Relaxed structures: Zr3ScAu4

In Zr3ScAu4, every Au atom was replaced by Ag or Cd. Each began in the structure of Zr3ScAu4, and the atoms and the lattice relaxed within its symmetry.

Zr3ScAu4 (I4mm), relaxed in rVV10 (VASP):
{"group": "I4mm", "cell": {"a": 5.078, "c": 12.796}, "sites": [["Au", "2a", 0, 0, 0.0656], ["Au", "2a", 0, 0, 0.5664], ["Au", "4b", 0, 0.5, 0.4325], ["Sc", "2a", 0, 0, 0.8263], ["Zr", "2a", 0, 0, 0.3248], ["Zr", "4b", 0, 0.5, 0.1759]]}

Zr3ScAu4 (I4mm), relaxed in OFR2 (VASP):
{"group": "I4mm", "cell": {"a": 4.978, "c": 12.57}, "sites": [["Au", "2a", 0, 0, 0.0639], ["Au", "2a", 0, 0, 0.5645], ["Au", "4b", 0, 0.5, 0.4346], ["Sc", "2a", 0, 0, 0.8276], ["Zr", "2a", 0, 0, 0.3259], ["Zr", "4b", 0, 0.5, 0.1744]]}

Zr3ScAu4 (I4mm), relaxed in r2SCAN+SOC (our DFT code):
{"group": "I4mm", "cell": {"a": 5.011, "c": 12.597}, "sites": [["Au", "2a", 0, 0, 0.0643], ["Au", "2a", 0, 0, 0.5648], ["Au", "4b", 0, 0.5, 0.4342], ["Sc", "2a", 0, 0, 0.8278], ["Zr", "2a", 0, 0, 0.3263], ["Zr", "4b", 0, 0.5, 0.1742]]}

Zr3ScAu4 (I4mm), relaxed in HISS+SOC (our DFT code):
{"group": "I4mm", "cell": {"a": 4.993, "c": 12.651}, "sites": [["Au", "2a", 0, 0, 0.0629], ["Au", "2a", 0, 0, 0.5631], ["Au", "4b", 0, 0.5, 0.436], ["Sc", "2a", 0, 0, 0.8268], ["Zr", "2a", 0, 0, 0.3262], ["Zr", "4b", 0, 0.5, 0.1745]]}

Zr3ScAg4 (I4mm), relaxed in PBEsol (our DFT code):
{"group": "I4mm", "cell": {"a": 4.857, "c": 13.097}, "sites": [["Ag", "2a", 0, 0, 0.0563], ["Ag", "2a", 0, 0, 0.5567], ["Ag", "4b", 0, 0.5, 0.4423], ["Sc", "2a", 0, 0, 0.824], ["Zr", "2a", 0, 0, 0.3219], ["Zr", "4b", 0, 0.5, 0.1783]]}

Zr3ScAg4 (I4mm), relaxed in OFR2 (VASP):
{"group": "I4mm", "cell": {"a": 4.87, "c": 13.162}, "sites": [["Ag", "2a", 0, 0, 0.0557], ["Ag", "2a", 0, 0, 0.5563], ["Ag", "4b", 0, 0.5, 0.4428], ["Sc", "2a", 0, 0, 0.8241], ["Zr", "2a", 0, 0, 0.3222], ["Zr", "4b", 0, 0.5, 0.178]]}

Zr3ScAg4 (I4mm), relaxed in r2SCAN+SOC (our DFT code):
{"group": "I4mm", "cell": {"a": 4.908, "c": 13.259}, "sites": [["Ag", "2a", 0, 0, 0.0559], ["Ag", "2a", 0, 0, 0.5566], ["Ag", "4b", 0, 0.5, 0.4424], ["Sc", "2a", 0, 0, 0.8237], ["Zr", "2a", 0, 0, 0.322], ["Zr", "4b", 0, 0.5, 0.1784]]}

Zr3ScAg4 (I4mm), relaxed in HISS+SOC (our DFT code):
{"group": "I4mm", "cell": {"a": 4.933, "c": 13.252}, "sites": [["Ag", "2a", 0, 0, 0.0559], ["Ag", "2a", 0, 0, 0.5567], ["Ag", "4b", 0, 0.5, 0.4427], ["Sc", "2a", 0, 0, 0.8225], ["Zr", "2a", 0, 0, 0.3218], ["Zr", "4b", 0, 0.5, 0.1789]]}

Zr3ScCd4 (I4mm), relaxed in PBEsol (our DFT code):
{"group": "I4mm", "cell": {"a": 4.464, "c": 17.021}, "sites": [["Cd", "2a", 0, 0, 0.0588], ["Cd", "2a", 0, 0, 0.5578], ["Cd", "4b", 0, 0.5, 0.4409], ["Sc", "2a", 0, 0, 0.8162], ["Zr", "2a", 0, 0, 0.3127], ["Zr", "4b", 0, 0.5, 0.1863]]}

Zr3ScCd4 (I4mm), relaxed in rVV10 (VASP):
{"group": "I4mm", "cell": {"a": 4.557, "c": 17.388}, "sites": [["Cd", "2a", 0, 0, 0.0603], ["Cd", "2a", 0, 0, 0.5592], ["Cd", "4b", 0, 0.5, 0.4393], ["Sc", "2a", 0, 0, 0.8148], ["Zr", "2a", 0, 0, 0.3122], ["Zr", "4b", 0, 0.5, 0.1875]]}

Zr3ScCd4 (I4mm), relaxed in OFR2 (VASP):
{"group": "I4mm", "cell": {"a": 4.507, "c": 16.884}, "sites": [["Cd", "2a", 0, 0, 0.0583], ["Cd", "2a", 0, 0, 0.5572], ["Cd", "4b", 0, 0.5, 0.4414], ["Sc", "2a", 0, 0, 0.8164], ["Zr", "2a", 0, 0, 0.3132], ["Zr", "4b", 0, 0.5, 0.1861]]}

Zr3ScCd4 (I4mm), relaxed in r2SCAN+SOC (our DFT code):
{"group": "I4mm", "cell": {"a": 4.56, "c": 16.909}, "sites": [["Cd", "2a", 0, 0, 0.058], ["Cd", "2a", 0, 0, 0.5567], ["Cd", "4b", 0, 0.5, 0.4418], ["Sc", "2a", 0, 0, 0.8163], ["Zr", "2a", 0, 0, 0.3133], ["Zr", "4b", 0, 0.5, 0.1861]]}

Zr3ScCd4 (I4mm), relaxed in HSE06 (our DFT code):
{"group": "I4mm", "cell": {"a": 4.582, "c": 16.92}, "sites": [["Cd", "2a", 0, 0, 0.0588], ["Cd", "2a", 0, 0, 0.5571], ["Cd", "4b", 0, 0.5, 0.4414], ["Sc", "2a", 0, 0, 0.8145], ["Zr", "2a", 0, 0, 0.3121], ["Zr", "4b", 0, 0.5, 0.1873]]}

Zr3ScCd4 (I4mm), relaxed in HISS+SOC (our DFT code):
{"group": "I4mm", "cell": {"a": 4.643, "c": 16.432}, "sites": [["Cd", "2a", 0, 0, 0.057], ["Cd", "2a", 0, 0, 0.5552], ["Cd", "4b", 0, 0.5, 0.4431], ["Sc", "2a", 0, 0, 0.815], ["Zr", "2a", 0, 0, 0.3131], ["Zr", "4b", 0, 0.5, 0.1868]]}

Zr3ScCd4 (I4mm), held on the lattice of Zr3ScAu4, relaxed in r2SCAN (our DFT code):
{"group": "I4mm", "cell": {"a": 5.017, "c": 12.64}, "sites": [["Cd", "2a", 0, 0, 0.0597], ["Cd", "2a", 0, 0, 0.5588], ["Cd", "4b", 0, 0.5, 0.4399], ["Sc", "2a", 0, 0, 0.8174], ["Zr", "2a", 0, 0, 0.3144], ["Zr", "4b", 0, 0.5, 0.1849]]}

Zr3ScCd4 (I4mm), held on the lattice of Zr3ScAu4, relaxed in PBEsol (our DFT code):
{"group": "I4mm", "cell": {"a": 4.959, "c": 12.535}, "sites": [["Cd", "2a", 0, 0, 0.0598], ["Cd", "2a", 0, 0, 0.559], ["Cd", "4b", 0, 0.5, 0.4398], ["Sc", "2a", 0, 0, 0.8175], ["Zr", "2a", 0, 0, 0.3142], ["Zr", "4b", 0, 0.5, 0.185]]}

Zr3ScCd4 (I4mm), held on the lattice of Zr3ScAu4, relaxed in OFR2 (VASP):
{"group": "I4mm", "cell": {"a": 4.978, "c": 12.569}, "sites": [["Cd", "2a", 0, 0, 0.0595], ["Cd", "2a", 0, 0, 0.5588], ["Cd", "4b", 0, 0.5, 0.44], ["Sc", "2a", 0, 0, 0.8176], ["Zr", "2a", 0, 0, 0.3144], ["Zr", "4b", 0, 0.5, 0.1848]]}

Zr3ScCd4 (I4mm), held on the lattice of Zr3ScAu4, relaxed in r2SCAN+SOC (our DFT code):
{"group": "I4mm", "cell": {"a": 5.011, "c": 12.596}, "sites": [["Cd", "2a", 0, 0, 0.0596], ["Cd", "2a", 0, 0, 0.5589], ["Cd", "4b", 0, 0.5, 0.4399], ["Sc", "2a", 0, 0, 0.8173], ["Zr", "2a", 0, 0, 0.3148], ["Zr", "4b", 0, 0.5, 0.1848]]}

Zr3ScCd4 (I4mm), held on the lattice of Zr3ScAu4, relaxed in HISS+SOC (our DFT code):
{"group": "I4mm", "cell": {"a": 4.993, "c": 12.648}, "sites": [["Cd", "2a", 0, 0, 0.0593], ["Cd", "2a", 0, 0, 0.5578], ["Cd", "4b", 0, 0.5, 0.4408], ["Sc", "2a", 0, 0, 0.8163], ["Zr", "2a", 0, 0, 0.3147], ["Zr", "4b", 0, 0.5, 0.1851]]}
